Relaxed structures: CaZnSi

The amount of Sn in CaZnSi was varied, by putting it in place of one Si atom in cells of 24 and 12 atoms. In each cell the atoms and the lattice relaxed.

CaZnSi (P63/mmc), relaxed in r2SCAN+SOC:
{"group": "P6_3/mmc", "cell": {"a": 4.194, "c": 8.289}, "sites": [["Ca", "2a", 0, 0, 0], ["Si", "2d", "1/3", "2/3", 0.75], ["Zn", "2c", "1/3", "2/3", 0.25]]}

Sn substituting for Si in CaZnSi (P63/mmc), 12.5% Sn, relaxed in r2SCAN:
{"group": "P-6m2", "cell": {"a": 8.473, "c": 8.322}, "sites": [["Ca", "2h", "1/3", "2/3", 0.2529], ["Ca", "6n", 0.3374, 0.1687, 0.2527], ["Si", "1f", "2/3", "1/3", 0.5], ["Si", "3j", 0.5006, 0.0013, 0], ["Si", "3k", 0.1668, 0.3336, 0.5], ["Sn", "1a", 0, 0, 0], ["Zn", "1b", 0, 0, 0.5], ["Zn", "1e", "2/3", "1/3", 0], ["Zn", "3j", 0.175, 0.3499, 0], ["Zn", "3k", 0.0011, 0.5006, 0.5]]}

Sn substituting for Si in CaZnSi (P63/mmc), 12.5% Sn, relaxed in PBEsol:
{"group": "P-6m2", "cell": {"a": 8.452, "c": 8.081}, "sites": [["Ca", "2h", "1/3", "2/3", 0.2529], ["Ca", "6n", 0.338, 0.169, 0.253], ["Si", "1f", "2/3", "1/3", 0.5], ["Si", "3j", 0.5008, 0.0016, 0], ["Si", "3k", 0.1668, 0.3337, 0.5], ["Sn", "1a", 0, 0, 0], ["Zn", "1b", 0, 0, 0.5], ["Zn", "1e", "2/3", "1/3", 0], ["Zn", "3j", 0.1749, 0.3497, 0], ["Zn", "3k", 0.0013, 0.5006, 0.5]]}

Sn substituting for Si in CaZnSi (P63/mmc), 12.5% Sn, relaxed in r2SCAN+SOC:
{"group": "P-6m2", "cell": {"a": 8.472, "c": 8.326}, "sites": [["Ca", "2h", "1/3", "2/3", 0.253], ["Ca", "6n", 0.3374, 0.1687, 0.2528], ["Si", "1f", "2/3", "1/3", 0.5], ["Si", "3j", 0.5007, 0.0013, 0], ["Si", "3k", 0.1668, 0.3336, 0.5], ["Sn", "1a", 0, 0, 0], ["Zn", "1b", 0, 0, 0.5], ["Zn", "1e", "2/3", "1/3", 0], ["Zn", "3j", 0.175, 0.3499, 0], ["Zn", "3k", 0.0011, 0.5006, 0.5]]}

Sn substituting for Si in CaZnSi (P63/mmc), 12.5% Sn, relaxed in HSE06:
{"group": "P-6m2", "cell": {"a": 8.561, "c": 8.279}, "sites": [["Ca", "2h", "1/3", "2/3", 0.2529], ["Ca", "6n", 0.3374, 0.1687, 0.2525], ["Si", "1f", "2/3", "1/3", 0.5], ["Si", "3j", 0.5005, 0.0011, 0], ["Si", "3k", 0.1669, 0.3337, 0.5], ["Sn", "1a", 0, 0, 0], ["Zn", "1b", 0, 0, 0.5], ["Zn", "1e", "2/3", "1/3", 0], ["Zn", "3j", 0.1745, 0.349, 0], ["Zn", "3k", 0.0012, 0.5006, 0.5]]}

Sn substituting for Si in CaZnSi (P63/mmc), 25% Sn, relaxed in r2SCAN:
12
Lattice="4.2895 0 0 -2.1448 3.7148 0 0 0 16.6553" pbc="T T T"
Si 2.145 1.238 2.008
Zn 0 2.477 1.994
Ca 0 0 4.029
Zn 2.145 1.238 6.26
Sn 0 2.477 6.26
Ca 0 0 8.49
Si 2.145 1.238 10.512
Zn 0 2.477 10.526
Ca 0 0 12.56
Zn 2.145 1.238 14.588
Si 0 2.477 14.588
Ca 0 0 16.615

Sn substituting for Si in CaZnSi (P63/mmc), 25% Sn, relaxed in PBEsol:
12
Lattice="4.2806 0 0 -2.1403 3.7071 0 0 0 16.1233" pbc="T T T"
Si 2.14 1.236 1.928
Zn 0 2.471 1.894
Ca 0 0 3.877
Zn 2.14 1.236 6.06
Sn 0 2.471 6.06
Ca 0 0 8.242
Si 2.14 1.236 10.192
Zn 0 2.471 10.226
Ca 0 0 12.173
Zn 2.14 1.236 14.122
Si 0 2.471 14.122
Ca 0 0 16.071

Sn substituting for Si in CaZnSi (P63/mmc), 25% Sn, relaxed in r2SCAN+SOC:
12
Lattice="4.2874 0 0 -2.1437 3.713 0 0 0 16.6733" pbc="T T T"
Si 2.144 1.238 2.01
Zn 0 2.475 1.996
Ca 0 0 4.032
Zn 2.144 1.238 6.267
Sn 0 2.475 6.267
Ca 0 0 8.502
Si 2.144 1.238 10.523
Zn 0 2.475 10.537
Ca 0 0 12.574
Zn 2.144 1.238 14.603
Si 0 2.475 14.603
Ca 0 0 16.633

Sn substituting for Si in CaZnSi (P63/mmc), 25% Sn, relaxed in HSE06:
12
Lattice="4.3339 0 0 -2.167 3.7533 0 0 0 16.5404" pbc="T T T"
Si 2.167 1.251 1.999
Zn 0 2.502 1.987
Ca 0 0 4.018
Zn 2.167 1.251 6.217
Sn 0 2.502 6.217
Ca 0 0 8.415
Si 2.167 1.251 10.434
Zn 0 2.502 10.446
Ca 0 0 12.469
Zn 2.167 1.251 14.487
Si 0 2.502 14.487
Ca 0 0 16.505
